Ag5SnSe6 (C2/m)

The starting structure is a calculated one from the Alexandria database (agm003676188).

Method
Our DFT code relaxed the cell in r2SCAN, with our DFT code's soft PAW datasets, plane waves to 500 eV, Gaussian smearing of 0.1 eV. That geometry also served for the hybrid HSE06 (our DFT code). A copy was also relaxed with PBEsol (our DFT code) and the machine-learned potential PET-OMat-S.

Computing times, on virtual CPUs of a shared AMD EPYC server
Method | k-points | One run
r2SCAN (our DFT code) | 6×6×5 | 86 s on 2 CPUs
r2SCAN (VASP) | 6×6×5 | not given
PBEsol (our DFT code) | 6×6×5 | 85 s on 1 CPU
r2SCAN+SOC (our DFT code) | 6×6×5 | 72 s on 6 CPUs
OFR2 (VASP) | 6×6×5 | not given
HSE06 (our DFT code) | 6×6×5 | 66 s on 12 CPUs
PET-OMat-S | n/a | under 1 s on 1 CPU
One run is the wall time to compute the 12-atom cell from scratch, at fixed geometry with those k-points, plus any analysis of its bands, orbitals and charges, which differs between methods.

HSE06 tends to make a metal's bands too wide and its moments too large, so a GGA is often nearer to measurement. The density of states is a broadened average over interpolated bands, and can be 20% or more from the value at the Fermi level itself.

Structure
{"space_group": "C2/m (No. 12)", "abc_angstrom": [6.93, 11.684, 6.891], "angles": [90, 110.77, 90], "sites": [["Se", "4i", 0.2263, 0, 0.7139], ["Se", "8j", 0.28, 0.1629, 0.2381], ["Ag", "2a", 0, 0, 0], ["Ag", "4g", 0, 0.3466, 0], ["Ag", "4h", 0, 0.1734, 0.5], ["Sn", "2d", 0, 0.5, 0.5]]}

Stability
At 0 K, PBEsol finds no imaginary vibration at the zone centre.

Properties
Property | r2SCAN | HSE06 | PBEsol | PET-OMat-S
Formation energy (eV/atom) | −0.184 | n/a | −0.127 | −0.133
Volume per atom (Å³) | 21.74 | n/a | 20.68 | 22.26
Bulk modulus (GPa) | n/a | n/a | 64 | 46
Density of states within 0.4 eV of E_F (states/eV per atom) | 0.41 | 0.35 | 0.42 | n/a
Shear modulus (GPa) | n/a | n/a | 20 | 10
Debye temperature from elasticity (K) | n/a | n/a | 200 | 143
Highest phonon at Γ (cm⁻¹) | n/a | n/a | 189 | 182

It has no band gap in r2SCAN, and the states at the Fermi level are mainly Se p and Ag d. It has none in HSE06 either.